Crystal record: Cd2GeTe4 (I-4)

Cd2GeTe4 was modelled from Cd2GeSe4 (I-4) by replacing Se by Te.

The geometry is from HSE06 (our DFT code, 420 eV cutoff) under symmetry constraints. Single-point runs followed with SCAN (VASP). Values from r2SCAN (our DFT code) and the machine-learned potential PET-MAD-S 1.6 follow a separate relaxation.

Computing times, on virtual CPUs of a shared Intel Xeon server
Method | k-points | One run
HSE06 (our DFT code) | 3×3×3 | 2.1 min on 1 CPU
r2SCAN (our DFT code) | 6×6×6 | 4 min on 1 CPU
SCAN (VASP) | 6×6×6 | not given
HLE17 (VASP) | 6×6×6 | not given
RS-DDH (our DFT code) | 4×4×4 | 2.4 min on 2 CPUs
PET-MAD-S 1.6 | n/a | under 1 s on 1 CPU
One run is the wall time to compute the 7-atom cell from scratch, at fixed geometry with those k-points, plus any analysis of its bands, orbitals and charges, which differs between methods. One run of RS-DDH (our DFT code) leaves out the run for its permittivity. Semilocal runs correct the energies, forces and stresses of HSE06 (our DFT code) for a coarse k-mesh, and a single run's time leaves them out.

Spin-orbit coupling is left out of the properties listed below, though the crystal holds Te. The HSE06 k-mesh is coarse, which can put its gap about 0.05 eV off.

The crystal is tetragonal (I-4). Its primitive cell in POSCAR format:
Cd2GeTe4
1.0
-3.0932 3.0932 6.175
3.0932 -3.0932 6.175
3.0932 3.0932 -6.175
Ge Te Cd
1 4 2
Direct
0.5 0.5 0
0.4287 0.8904 0.0557
0.1096 0.1654 0.5383
0.8346 0.3729 0.9443
0.6271 0.5713 0.4617
0 0 0
0.25 0.75 0.5

Cd has 4 Te at 2.84 to 2.87 Å; Ge has 4 Te at 2.60 Å.

Property | Method and value
Band gap (eV) | HSE06 gives 1.32, r2SCAN gives 0.91, SCAN gives 0.79
Formation energy (eV/atom) | HSE06 gives −0.360, r2SCAN gives −0.339, PET-MAD-S 1.6 gives −0.352
Volume per atom (Å³) | HSE06 gives 33.76, r2SCAN gives 33.77, PET-MAD-S 1.6 gives 33.52
Bulk modulus (GPa) | PET-MAD-S 1.6 gives 28
Harmonic-mean electron mass (m_e) | r2SCAN gives 0.125, SCAN gives 0.105
Harmonic-mean hole mass (m_e) | r2SCAN gives 0.24, SCAN gives 0.21
Shear modulus (GPa) | PET-MAD-S 1.6 gives 15

In HSE06 the gap is direct. Local-orbital WC in the program SIESTA disagrees on the band gap, giving 0.30 eV. LDA in the program VASP disagrees on the band gap, giving 0.39 eV.

At 0 K, HSE06 finds no imaginary vibration at the zone centre.